Relaxed structures: BaRa3F8

In BaRa3F8, a fraction x of the Ra atoms was replaced by Pb. Every composition used one cell of 12 atoms with 3 of these sites, and the atoms and the lattice relaxed.

BaRa3F8 (Pm-3m), relaxed in PBE0-1/3+SOC:
{"group": "Pm-3m", "cell": {"a": 6.332}, "sites": [["Ba", "1a", 0, 0, 0], ["F", "8g", 0.2466, 0.2466, 0.2466], ["Ra", "3c", 0, 0.5, 0.5]]}

BaRa2PbF8 (P4/mmm), relaxed in PBEsol:
{"group": "P4/mmm", "cell": {"a": 6.164, "c": 6.191}, "sites": [["Ba", "1a", 0, 0, 0], ["F", "8r", 0.2544, 0.2544, 0.2385], ["Pb", "1c", 0.5, 0.5, 0], ["Ra", "2e", 0, 0.5, 0.5]]}

BaRa2PbF8 (P4/mmm), relaxed in r2SCAN:
{"group": "P4/mmm", "cell": {"a": 6.211, "c": 6.243}, "sites": [["Ba", "1a", 0, 0, 0], ["F", "8r", 0.255, 0.255, 0.2377], ["Pb", "1c", 0.5, 0.5, 0], ["Ra", "2e", 0, 0.5, 0.5]]}

BaRa2PbF8 (P4/mmm), relaxed in PBE0-1/3+SOC:
{"group": "P4/mmm", "cell": {"a": 6.208, "c": 6.237}, "sites": [["Ba", "1a", 0, 0, 0], ["F", "8r", 0.2547, 0.2547, 0.2387], ["Pb", "1c", 0.5, 0.5, 0], ["Ra", "2e", 0, 0.5, 0.5]]}

BaRaPb2F8 (P4/mmm), relaxed in PBEsol:
{"group": "P4/mmm", "cell": {"a": 6.066, "c": 6.065}, "sites": [["Ba", "1a", 0, 0, 0], ["F", "8r", 0.2465, 0.2465, 0.2626], ["Pb", "2e", 0, 0.5, 0.5], ["Ra", "1c", 0.5, 0.5, 0]]}

BaRaPb2F8 (P4/mmm), relaxed in r2SCAN:
{"group": "P4/mmm", "cell": {"a": 6.099, "c": 6.116}, "sites": [["Ba", "1a", 0, 0, 0], ["F", "8r", 0.2461, 0.2461, 0.2638], ["Pb", "2e", 0, 0.5, 0.5], ["Ra", "1c", 0.5, 0.5, 0]]}

BaRaPb2F8 (P4/mmm), relaxed in PBE0-1/3+SOC:
{"group": "P4/mmm", "cell": {"a": 6.101, "c": 6.111}, "sites": [["Ba", "1a", 0, 0, 0], ["F", "8r", 0.2466, 0.2466, 0.2628], ["Pb", "2e", 0, 0.5, 0.5], ["Ra", "1c", 0.5, 0.5, 0]]}

BaPb3F8 (Pm-3m), relaxed in HSE06:
{"group": "Pm-3m", "cell": {"a": 6.015}, "sites": [["Ba", "1a", 0, 0, 0], ["F", "8g", 0.2547, 0.2547, 0.2547], ["Pb", "3c", 0, 0.5, 0.5]]}

BaPb3F8 (Pm-3m), relaxed in r2SCAN:
{"group": "Pm-3m", "cell": {"a": 5.988}, "sites": [["Ba", "1a", 0, 0, 0], ["F", "8g", 0.2553, 0.2553, 0.2553], ["Pb", "3c", 0, 0.5, 0.5]]}

BaPb3F8 (Pm-3m), relaxed in PBE0-1/3+SOC:
{"group": "Pm-3m", "cell": {"a": 5.993}, "sites": [["Ba", "1a", 0, 0, 0], ["F", "8g", 0.2548, 0.2548, 0.2548], ["Pb", "3c", 0, 0.5, 0.5]]}
